Relaxed structures: In7N3P3As

In In7N3P3As, one P atom in 6 (site 1 of 3) was replaced by C or Si. All runs used one cell of 28 atoms, in which the atoms and the lattice relaxed.

C substituting for P (site 1 of 3) in In7N3P3As (Cm), 1 in 6, relaxed in r2SCAN:
28
Lattice="-6.4575 1.8992 -0.0169 0.0025 7.6049 0.0009 1.1446 3.8017 -11.6694" pbc="T T T"
In 0.924 3.812 -11.498
In 0.917 7.592 -11.534
N -1.194 7.57 -11.161
N -1.194 11.436 -11.134
In -1.689 9.492 -10.161
In -1.571 5.715 -9.885
P -4.084 5.781 -9.483
P -4.128 9.433 -9.49
In -4.616 11.419 -8.035
In -4.976 7.59 -7.928
C -0.718 5.704 -7.825
P -0.676 9.504 -7.846
In -1.389 3.982 -6.59
In -1.45 7.424 -6.622
N -3.648 7.578 -6.17
N -3.582 3.824 -6.136
In -4.267 5.707 -5.157
In -4.246 9.497 -5.214
N 0.02 7.579 -4.89
N 0.017 3.826 -4.849
In -0.425 1.889 -3.878
In -0.395 5.716 -3.777
P -2.825 9.503 -3.079
P -2.82 5.704 -3.022
As -5.855 3.789 -1.451
In -3.26 3.769 -1.447
As -5.818 7.613 -1.386
In -3.226 7.636 -1.436

C substituting for P (site 1 of 3) in In7N3P3As (Cm), 1 in 6, relaxed in PBEsol (doubtful: it relaxed to a cell whose proportions differ from the given one's by over 8%):
28
Lattice="-6.4313 1.8861 -0.0114 0.0029 7.554 0.0014 1.1499 3.7754 -11.6514" pbc="T T T"
In 0.931 3.787 -11.476
In 0.929 7.539 -11.512
N -1.177 7.514 -11.136
N -1.181 11.362 -11.108
In -1.666 9.427 -10.141
In -1.55 5.676 -9.863
P -4.054 5.755 -9.464
P -4.096 9.358 -9.467
In -4.583 11.344 -8.021
In -4.958 7.538 -7.901
C -0.711 5.666 -7.813
P -0.658 9.439 -7.835
In -1.377 3.955 -6.585
In -1.442 7.374 -6.617
N -3.625 7.527 -6.155
N -3.556 3.798 -6.122
In -4.228 9.435 -5.201
In -4.247 5.666 -5.142
N 0.018 7.527 -4.891
N 0.017 3.8 -4.847
In -0.429 1.875 -3.877
In -0.398 5.677 -3.774
P -2.816 9.44 -3.071
P -2.812 5.664 -3.01
As -5.83 3.76 -1.455
In -3.242 3.741 -1.432
As -5.793 7.564 -1.387
In -3.208 7.586 -1.423

Si substituting for P (site 1 of 3) in In7N3P3As (Cm), 1 in 6, relaxed in r2SCAN:
28
Lattice="-6.5391 1.918 -0.0058 -0.0002 7.6713 0.0002 1.1789 3.8354 -11.8556" pbc="T T T"
In 0.942 7.673 -11.695
In 0.935 11.504 -11.707
N -1.201 11.488 -11.456
N -1.196 7.69 -11.439
In -1.67 5.746 -10.368
In -1.688 9.595 -10.366
P -4.115 5.757 -9.696
P -4.11 9.584 -9.67
In -4.64 7.662 -8.112
In -4.664 11.514 -8.148
Si -0.642 5.755 -8.017
P -0.681 9.589 -7.979
In -1.491 3.867 -6.506
In -1.468 7.641 -6.49
N -3.704 3.824 -6.196
N -3.657 7.684 -6.166
In -4.369 5.755 -5.251
In -4.369 9.588 -5.234
N 0.005 3.824 -4.834
N 0.011 7.683 -4.815
In -0.414 1.921 -3.772
In -0.416 5.75 -3.791
P -2.877 5.748 -3.145
P -2.875 9.595 -3.12
In -3.296 7.661 -1.558
In -3.291 3.846 -1.542
As -5.897 3.839 -1.373
As -5.901 7.667 -1.389

Si substituting for P (site 1 of 3) in In7N3P3As (Cm), 1 in 6, relaxed in PBEsol (doubtful: it relaxed to a cell whose proportions differ from the given one's by over 8%):
28
Lattice="-6.5135 1.9049 -0.0001 -0.0002 7.6188 0.0004 1.1844 3.8089 -11.839" pbc="T T T"
In 0.95 7.62 -11.67
In 0.943 11.426 -11.683
N -1.183 7.637 -11.418
N -1.188 11.409 -11.437
In -1.654 5.706 -10.358
In -1.671 9.53 -10.347
P -4.084 5.718 -9.675
P -4.083 9.517 -9.649
In -4.605 7.609 -8.091
In -4.641 11.436 -8.128
Si -0.627 5.716 -8.016
P -0.672 9.524 -7.971
In -1.483 3.844 -6.498
In -1.454 7.586 -6.48
N -3.683 3.798 -6.182
N -3.633 7.631 -6.149
In -4.352 5.716 -5.24
In -4.35 9.523 -5.221
N 0.004 3.798 -4.831
N 0.013 7.63 -4.809
In -0.417 1.908 -3.766
In -0.418 5.71 -3.785
P -2.869 5.707 -3.141
P -2.867 9.53 -3.113
In -3.278 7.607 -1.551
In -3.272 3.822 -1.534
As -5.87 3.814 -1.371
As -5.875 7.614 -1.386
